Tetragonal Cs2Mg2AsSb from first principles

This crystal was derived from Na2Mg2AsSb (P4mm) by replacing Na by Cs.

How was it computed?
Structure relaxed by PBEsol in the program VASP. Also run on that structure: the hybrid HSE06 (VASP). Relaxed separately: the machine-learned potential PET-MAD-S 1.6 and r2SCAN (VASP).

Computing times, on virtual CPUs of a shared Intel Xeon server
Method | k-points | One run
PBEsol (VASP) | 5×5×3 | 27 s on 1 CPU
r2SCAN (VASP) | 5×5×3 | 88 s on 1 CPU
HSE06 (VASP) | 3×3×2 | 2.3 min on 1 CPU
DD-r2SCANH (VASP) | 3×3×2 | 2.1 min on 1 CPU
PET-MAD-S 1.6 | n/a | under 1 s on 1 CPU
One run is the wall time to compute the 6-atom cell from scratch, at fixed geometry with those k-points, plus any analysis of its bands, orbitals and charges, which differs between methods. One run of DD-r2SCANH (VASP) leaves out the run for its permittivity.

Spin-orbit coupling is left out of the properties listed below, though the crystal holds Sb.

Where are the atoms?
The crystal is tetragonal (P4mm). Its primitive cell in POSCAR format:
Cs2Mg2AsSb
1.0
4.7543 0 0
0 4.7543 0
0 0 8.691
Cs Mg As Sb
2 2 1 1
Direct
0 0 0.9955
0.5 0.5 0.2851
0.5 0 0.6549
0 0.5 0.6549
0.5 0.5 0.8187
0 0 0.4653

What does the calculation predict?
Property | PBEsol | HSE06 | PET-MAD-S 1.6 | r2SCAN
Band gap (eV) | 0.93 | 1.54 | n/a | 1.33
Formation energy (eV/atom) | −0.631 | n/a | −0.784 | −0.772
Volume per atom (Å³) | 32.74 | n/a | 33.42 | 33.82
Bulk modulus (GPa) | 20 | n/a | 20 | n/a
Harmonic-mean electron mass (m_e) | 0.326 | n/a | n/a | 0.358
Harmonic-mean hole mass (m_e) | 0.54 | n/a | n/a | 0.61
Shear modulus (GPa) | 14 | n/a | 15 | n/a
Debye temperature from elasticity (K) | 187 | n/a | 193 | n/a
Highest TO phonon at Γ (cm⁻¹) | 267 | n/a | 264 | 271

In PBEsol the gap is indirect; the valence edge is mainly Sb p and As p; the conduction edge is mainly Mg s and Cs d. N12 in the program VASP disagrees on the harmonic-mean electron mass, giving 0.150 m_e.

What is known of its stability?
At 0 K, PBEsol finds no imaginary vibration at the zone centre.